Relaxed structures: In3NP2

In In3NP2, one N atom in 4 (site 2 of 2) was replaced by C, O or Ge. All runs used one cell of 24 atoms, in which the atoms and the lattice relaxed.

In3NP2 (Pm), relaxed in r2SCAN (VASP):
{"group": "Pm", "cell": {"a": 6.859, "b": 3.957, "c": 9.675, "beta": 90.75}, "sites": [["In", "1a", 0.0286, 0, 0.9917], ["In", "1a", 0.343, 0, 0.7104], ["In", "1a", 0.6315, 0, 0.3025], ["In", "1b", 0.2031, 0.5, 0.3339], ["In", "1b", 0.4728, 0.5, 0.0099], ["In", "1b", 0.8319, 0.5, 0.6516], ["N", "1a", 0.3391, 0, 0.9364], ["N", "1b", 0.4917, 0.5, 0.2362], ["P", "1a", 0.0031, 0, 0.2512], ["P", "1a", 0.6473, 0, 0.5659], ["P", "1b", 0.1836, 0.5, 0.5975], ["P", "1b", 0.8242, 0.5, 0.9126]]}

In3NP2 (Pm), relaxed in PBEsol (VASP):
{"group": "Pm", "cell": {"a": 6.831, "b": 3.938, "c": 9.635, "beta": 90.77}, "sites": [["In", "1a", 0.0286, 0, 0.9919], ["In", "1a", 0.3429, 0, 0.7114], ["In", "1a", 0.631, 0, 0.3022], ["In", "1b", 0.2039, 0.5, 0.3337], ["In", "1b", 0.4729, 0.5, 0.0098], ["In", "1b", 0.8321, 0.5, 0.6508], ["N", "1a", 0.3395, 0, 0.9372], ["N", "1b", 0.4922, 0.5, 0.2361], ["P", "1a", 0.0025, 0, 0.2518], ["P", "1a", 0.6459, 0, 0.5656], ["P", "1b", 0.1844, 0.5, 0.5973], ["P", "1b", 0.824, 0.5, 0.9121]]}

C substituting for N (site 2 of 2) in In3NP2 (Pm), 1 in 4, relaxed in r2SCAN (VASP):
24
Lattice="-6.938 3.8945 0.0047 6.938 3.8945 -0.0047 0.0065 -3.8945 -9.7586" pbc="T T T"
In -3.269 -1.947 -9.649
In -3.26 1.947 -9.638
C -3.402 1.947 -7.458
N 3.533 1.947 -7.457
P 0.016 0.013 -7.299
P 0.016 3.881 -7.299
In -4.354 0.029 -6.817
In 2.584 -0.029 -6.822
In -1.435 1.947 -6.516
In 5.522 1.947 -6.528
P 2.437 0.019 -4.235
P 2.437 3.875 -4.235
P -1.258 1.947 -3.968
P 5.674 1.947 -3.963
In -5.777 1.947 -3.366
In 1.139 1.947 -3.336
In -2.389 3.884 -2.829
In 4.548 3.905 -2.834
P 1.224 1.947 -0.838
P 1.219 5.842 -0.843
N -2.34 3.875 -0.658
N 4.598 3.914 -0.663
In 6.712 3.901 -0.053
In -0.226 3.887 -0.049

C substituting for N (site 2 of 2) in In3NP2 (Pm), 1 in 4, relaxed in PBEsol (VASP):
24
Lattice="-6.9149 3.8674 0.0102 6.9149 3.8674 -0.0102 0.0142 -3.8674 -9.7244" pbc="T T T"
In -3.251 -1.934 -9.615
In -3.24 1.934 -9.602
C -3.387 1.934 -7.433
N 3.526 1.934 -7.436
P 0.031 0.017 -7.266
P 0.031 3.851 -7.266
In -4.328 0.028 -6.795
In 2.587 -0.028 -6.805
In -1.431 1.934 -6.497
In 5.507 1.934 -6.515
P 2.439 0.022 -4.229
P 2.439 3.846 -4.229
P -1.257 1.934 -3.959
P 5.654 1.934 -3.96
In -5.757 1.934 -3.353
In 1.133 1.934 -3.324
In -2.382 3.858 -2.808
In 4.533 3.877 -2.818
P 1.222 1.934 -0.834
P 1.215 5.801 -0.845
N 4.58 3.884 -0.657
N -2.335 3.851 -0.647
In 6.686 3.874 -0.054
In -0.229 3.861 -0.044

O substituting for N (site 2 of 2) in In3NP2 (Pm), 1 in 4, relaxed in r2SCAN (VASP):
24
Lattice="-6.8546 4.0025 -0.0495 6.8546 4.0025 0.0495 -0.07 -4.0025 -9.6675" pbc="T T T"
In -3.293 -2.001 -9.619
In -3.304 2.001 -9.648
O -3.402 2.001 -7.414
N 3.455 2.001 -7.369
P -0.082 0.001 -7.243
P -0.082 4.001 -7.243
In -4.383 -0.091 -6.773
In 2.472 0.091 -6.723
In -1.396 2.001 -6.414
In 5.435 2.001 -6.396
P 2.372 -0.004 -4.172
P 2.372 4.007 -4.172
P -1.298 2.001 -3.872
P 5.557 2.001 -3.852
In -5.733 2.001 -3.408
In 1.135 2.001 -3.345
In -2.374 4.011 -2.821
In 4.48 3.994 -2.771
P 1.176 2.001 -0.806
P 1.197 6.004 -0.831
N -2.336 4.014 -0.63
N 4.518 3.991 -0.581
In -0.2 4.017 -0.095
In 6.655 3.988 -0.045

O substituting for N (site 2 of 2) in In3NP2 (Pm), 1 in 4, relaxed in PBEsol (VASP):
24
Lattice="-6.8233 3.9837 -0.0499 6.8233 3.9837 0.0499 -0.0706 -3.9837 -9.6272" pbc="T T T"
In -3.279 -1.992 -9.581
In -3.295 1.992 -9.609
O -3.398 1.992 -7.382
N 3.439 1.992 -7.341
P -0.077 0.002 -7.208
P -0.077 3.982 -7.208
In -4.357 -0.089 -6.748
In 2.466 0.089 -6.698
In -1.395 1.992 -6.386
In 5.409 1.992 -6.371
P 2.37 -0.005 -4.158
P 2.37 3.988 -4.158
P -1.298 1.992 -3.855
P 5.525 1.992 -3.837
In -5.708 1.992 -3.403
In 1.129 1.992 -3.342
In -2.363 3.994 -2.799
In 4.461 3.974 -2.749
P 1.167 1.992 -0.809
P 1.193 5.976 -0.834
N -2.329 3.995 -0.62
N 4.494 3.972 -0.57
In -0.2 4 -0.092
In 6.624 3.967 -0.042

Ge substituting for N (site 2 of 2) in In3NP2 (Pm), 1 in 4, relaxed in r2SCAN (VASP):
24
Lattice="-6.8797 4.0634 -0.0448 6.8797 4.0634 0.0448 -0.0623 -4.0634 -9.9078" pbc="T T T"
In -3.311 -2.032 -9.877
Ge -3.454 2.032 -7.586
N 3.472 2.032 -7.565
P -0.09 0.01 -7.451
P -0.09 4.054 -7.451
In 2.429 0.247 -6.779
In 2.429 3.817 -6.779
In 5.471 2.032 -6.577
In -1.147 2.032 -6.392
P 2.32 0.05 -4.212
P 2.32 4.014 -4.212
P 5.577 2.032 -3.993
P -1.239 2.032 -3.922
In -5.747 2.032 -3.487
In 1.151 2.032 -3.241
In -2.366 4.055 -2.967
In 4.513 4.072 -2.922
P 1.178 6.095 -0.874
P 1.136 2.032 -0.757
N -2.322 4.018 -0.783
N 4.557 4.108 -0.738
In -3.206 6.095 -0.208
In 6.657 4.035 -0.063
In -0.223 4.092 -0.108

Ge substituting for N (site 2 of 2) in In3NP2 (Pm), 1 in 4, relaxed in PBEsol (VASP):
24
Lattice="-6.8447 4.048 -0.0455 6.8447 4.048 0.0455 -0.0633 -4.048 -9.8646" pbc="T T T"
In -3.295 -2.024 -9.842
Ge -3.43 2.024 -7.544
N 3.454 2.024 -7.543
P -0.089 0.01 -7.421
P -0.089 4.038 -7.421
In 2.417 0.251 -6.755
In 2.417 3.797 -6.755
In 5.44 2.024 -6.552
In -1.131 2.024 -6.353
P 2.308 0.05 -4.201
P 2.308 3.998 -4.201
P 5.535 2.024 -3.98
P -1.226 2.024 -3.894
In -5.726 2.024 -3.484
In 1.156 2.024 -3.21
In -2.358 4.038 -2.951
In 4.486 4.058 -2.905
P 1.171 6.072 -0.881
N -2.318 4.002 -0.776
P 1.133 2.024 -0.731
N 4.527 4.094 -0.731
In -3.18 6.072 -0.205
In 6.618 4.015 -0.064
In -0.227 4.081 -0.11
